Crystal record: CsGeTlCl6 (P312)

CsGeTlCl6 was built from CsPbTlCl6 (P312) by replacing Pb by Ge.

Our DFT code relaxed the cell in r2SCAN, with our DFT code's soft PAW datasets, plane waves to 500 eV, Gaussian smearing of 0.02 eV. That geometry also served for G0W0@HSE06 (VASP). A copy was also relaxed with PBEsol (our DFT code).

Computing times, on virtual CPUs of a shared Intel Xeon server
Method | k-points | One run
r2SCAN (our DFT code) | 4×4×4 | 61 s on 1 CPU
PBEsol (our DFT code) | 4×4×4 | 42 s on 1 CPU
r2SCAN+SOC (our DFT code) | 4×4×4 | 1.7 min on 2 CPUs
mTASK (VASP) | 4×4×4 | not given
HSE12 (VASP) | 2×2×2 | not given
HSE06 (our DFT code) | 2×2×2 | 48 s on 1 CPU
G0W0@HSE06 (VASP) | 2×2×2 | not given
evGW@r2SCAN (VASP) | 2×2×2 | not given
G0W0+BSE (VASP) | 4×4×3 | not given
One run is the wall time to compute the 9-atom cell from scratch, at fixed geometry with those k-points, plus any analysis of its bands, orbitals and charges, which differs between methods. The time of a method with +BSE in its name includes its semilocal bands and screening, but not the run whose gap it borrows.

A machine-learned potential finds that this structure, once disturbed, distorts and gains at least 11 meV per atom. The G0W0@HSE06 gap is rough, as its basis and k-mesh aren't fully converged. Spin-orbit coupling is left out of the properties listed below, though the crystal holds Tl.

data_CsGeTlCl6
_symmetry_space_group_name_H-M 'P312'
_symmetry_Int_Tables_number 149
_cell_length_a 6.892
_cell_length_b 6.892
_cell_length_c 7.768
_cell_angle_alpha 90
_cell_angle_beta 90
_cell_angle_gamma 120
loop_
_atom_site_label
_atom_site_fract_x
_atom_site_fract_y
_atom_site_fract_z
Cl1 0.0076 0.3765 0.3054
Cs1 0 0 0
Tl1 0.3333 0.6667 0.5
Ge1 0.6667 0.3333 0.5

Property | r2SCAN | G0W0@HSE06 | PBEsol
Band gap (eV) | 1.80 | 3.86 | 1.48
Formation energy (eV/atom) | −1.205 | n/a | −1.097
Volume per atom (Å³) | 35.50 | n/a | 34.44
Bulk modulus (GPa) | n/a | n/a | 14

In r2SCAN the gap is indirect; the valence edge is mainly Cl p and Ge s; the conduction edge is mainly Cl p and Tl s. evGW@r2SCAN tends to overestimate gaps. The self-consistent evGW@r2SCAN in the program VASP gives a band gap of 4.16 eV. Local-orbital vdW-DF-cx in the program SIESTA has no result, as it relaxes the crystal to another structure. Excitons were added by the Bethe-Salpeter equation (G0W0+BSE, in VASP), on r2SCAN bands moved rigidly to the gap of G0W0@HSE06. In tests, such excitons' binding energies lay 10 to 90% above those of published calculations. The ions are held still. In a polar crystal their screening weakens the real binding, at times severalfold if it is well under 1 eV. The equation's k-mesh and limited bands can put its refractive index 5% off, or 10% near the absorption edge. Too narrow a borrowed gap puts the excitons too low by as much, and an index too high. In G0W0+BSE, the lowest direct exciton's binding energy is 1.34 eV and the mean refractive index at 589 nm is 1.85. The binding energy counts from the smallest direct gap, and that exciton is dark or weak.

At 0 K, r2SCAN finds it unstable, with imaginary vibration at the zone centre (down to 34i cm⁻¹).